Tetragonal MgBeSnPbP4 from first principles

MgBeSnPbP4 was derived from MgBeSn2P4 (I-4) by replacing 50% of the Sn by Pb in an ordered pattern.

VASP relaxed the cell in HSE06, with PBE PAW potentials (Be, Mg, P, Sn_d, Pb_d), a 450 eV cutoff, Gaussian smearing of 0.02 eV, 25% exact exchange screened at 0.2 1/Å, and energies, forces and stresses corrected to twice the k-points along each axis by r2SCAN's change. A copy was also relaxed with r2SCAN (VASP) and the machine-learned potential SevenNet-0.

Computing times, on virtual CPUs of a shared Intel Xeon server
Method | k-points | One run
HSE06 (VASP) | 2×2×2 | 3 min on 1 CPU
r2SCAN (VASP) | 7×7×7 | 3 min on 2 CPUs
r2SCAN+rVV10 (VASP) | 7×7×7 | 7.1 min on 2 CPUs
mBEEF (VASP) | 7×7×7 | 3.8 min on 2 CPUs
SevenNet-0 | n/a | under 1 s on 1 CPU
One run is the wall time to compute the 8-atom cell from scratch, at fixed geometry with those k-points, plus any analysis of its bands, orbitals and charges, which differs between methods. Semilocal runs correct the energies, forces and stresses of HSE06 (VASP) for a coarse k-mesh, and a single run's time leaves them out.

Spin-orbit coupling is left out of the properties listed below, though the crystal holds Pb. The formation energy's elemental references include orthorhombic P. The HSE06 k-mesh is coarse, which can put its gap about 0.1 eV off.

The crystal is tetragonal (I-4). Its primitive cell in fractional coordinates:
a, b, c = 6.993, 6.993, 6.993 Å; α, β, γ = 132.71°, 132.71°, 69.11°
Be 0.25 0.75 0.5
Mg 0 0 0
P 0.9187 0.4053 0.0489
P 0.5947 0.6436 0.5134
P 0.3564 0.8697 0.9511
P 0.1303 0.0813 0.4866
Pb 0.5 0.5 0
Sn 0.75 0.25 0.5

Band gap (eV): HSE06 gives 1.36, r2SCAN gives 0.85
Formation energy (eV/atom): HSE06 gives −0.197, r2SCAN gives −0.226, SevenNet-0 gives −0.090
Volume per atom (Å³): HSE06 gives 22.65, r2SCAN gives 22.90, SevenNet-0 gives 23.63
Bulk modulus (GPa): HSE06 gives 68, r2SCAN gives 66, SevenNet-0 gives 57

In HSE06 the gap is indirect; the valence edge is mainly P p; the conduction edge is mainly P p and Pb s. The hybrid DD-r2SCANH in the program VASP has no result, as it needs a permittivity, and no sound one was reached.

At 0 K, PBEsol in the program VASP finds no imaginary vibration at the zone centre. Its HSE06 energy of mixing from MgBeSn2P4 and MgBePb2P4 in the I-4 structure is +6 meV/atom.